Relaxed structures: Ta3C2

In Ta3C2, every Ta atom was replaced by Zr or Nb. Each began in the structure of Ta3C2, and the atoms and the lattice relaxed within its symmetry.

Nb3C2 (P63/mmc), unstable to distortion according to a learned potential, relaxed in PBEsol (ABINIT):
{"group": "P6_3/mmc", "cell": {"a": 3.132, "c": 15.424}, "sites": [["C", "4f", "1/3", "2/3", 0.0862], ["Nb", "2a", 0, 0, 0], ["Nb", "4f", "1/3", "2/3", 0.6603]]}

Zr3C2 (P63/mmc), held on the lattice of Ta3C2, relaxed in PBEsol (ABINIT):
{"group": "P6_3/mmc", "cell": {"a": 3.119, "c": 15.499}, "sites": [["C", "4f", "1/3", "2/3", 0.0883], ["Zr", "2a", 0, 0, 0], ["Zr", "4f", "1/3", "2/3", 0.6649]]}
